Relaxed structures: BiSbSeTe2

Hydrostatic pressure was applied to BiSbSeTe2. The atoms and the lattice relaxed at each pressure.

BiSbSeTe2 (R3m), at 1.5 GPa, relaxed in PBE+D3(BJ) (VASP):
{"group": "R3m", "cell": {"a": 4.207, "c": 29.032}, "sites": [["Bi", "3a", 0, 0, 0.8946], ["Sb", "3a", 0, 0, 0.1049], ["Se", "3a", 0, 0, 0.498], ["Te", "3a", 0, 0, 0.2904], ["Te", "3a", 0, 0, 0.7122]]}

BiSbSeTe2 (R3m), at 3 GPa, relaxed in PBE+D3(BJ) (VASP):
{"group": "R3m", "cell": {"a": 4.171, "c": 28.73}, "sites": [["Bi", "3a", 0, 0, 0.8949], ["Sb", "3a", 0, 0, 0.1046], ["Se", "3a", 0, 0, 0.4979], ["Te", "3a", 0, 0, 0.2914], ["Te", "3a", 0, 0, 0.7112]]}

BiSbSeTe2 (R3m), at 6 GPa, relaxed in PBE+D3(BJ) (VASP):
{"group": "R3m", "cell": {"a": 4.108, "c": 28.329}, "sites": [["Bi", "3a", 0, 0, 0.1049], ["Sb", "3a", 0, 0, 0.8957], ["Se", "3a", 0, 0, 0.5022], ["Te", "3a", 0, 0, 0.29], ["Te", "3a", 0, 0, 0.7071]]}
